Trigonal MgCrO2 from first principles

This crystal was derived from MgNiO2 (R-3m; itself made from NiO by substitution) by replacing Ni by Cr.

Method
The DFT code relaxed the cell in PBEsol, with the DFT code's soft PAW datasets, plane waves to 420 eV, Gaussian smearing of 0.1 eV. That geometry also served for r2SCAN. A copy was also relaxed with the machine-learned potential PET-OMat-S.

Computing times, on virtual CPUs of a shared Intel Xeon (Granite Rapids) server
Method | k-points | One run
PBEsol | 14×14×14 | 2.3 min on 1 CPU
r2SCAN | 14×14×14 | 98 s on 2 CPUs
HSE03 | 8×8×8 | 4.7 min on 2 CPUs
PET-OMat-S | n/a | under 1 s on 1 CPU
One run is the wall time to compute the 4-atom cell from scratch, at fixed geometry with those k-points, plus any analysis of its bands, orbitals and charges, which differs between methods.

A machine-learned potential finds that this structure, once disturbed, distorts and gains at least 76 meV per atom. The density of states is a broadened average over interpolated bands, and can be 20% or more from the value at the Fermi level itself. PBEsol often misses the gap of magnetic compounds like this one. Bulk MgCrO2 was computed with parallel spins. At its relaxed geometry under PBEsol, the lower of two antiparallel starts ends about 20 meV per magnetic atom lower, so the moment, gap and stability given are not the ground state's.

Structure
data_MgCrO2
_symmetry_space_group_name_H-M 'R-3m'
_symmetry_Int_Tables_number 166
_cell_length_a 2.927
_cell_length_b 2.927
_cell_length_c 14.606
_cell_angle_alpha 90
_cell_angle_beta 90
_cell_angle_gamma 120
loop_
_atom_site_label
_atom_site_fract_x
_atom_site_fract_y
_atom_site_fract_z
O1 0 0 0.2514
Mg1 0 0 0
Cr1 0 0 0.5

Properties
Formation energy (eV/atom): PBEsol gives −1.843
Spin moment per atom (μB): PBEsol gives 0.54, r2SCAN gives 0.97
Volume per atom (Å³): PBEsol gives 9.03, PET-OMat-S gives 10.29
Density of states at E_F (states/eV per atom): PBEsol gives 0.41, r2SCAN gives 0.87

It has no band gap in PBEsol, and the states at the Fermi level are mainly Cr d.

Stability
At 0 K, PBEsol finds no imaginary vibration at the zone centre, though PET-OMat-S finds it unstable, with imaginary vibration at the zone centre (down to 392i cm⁻¹).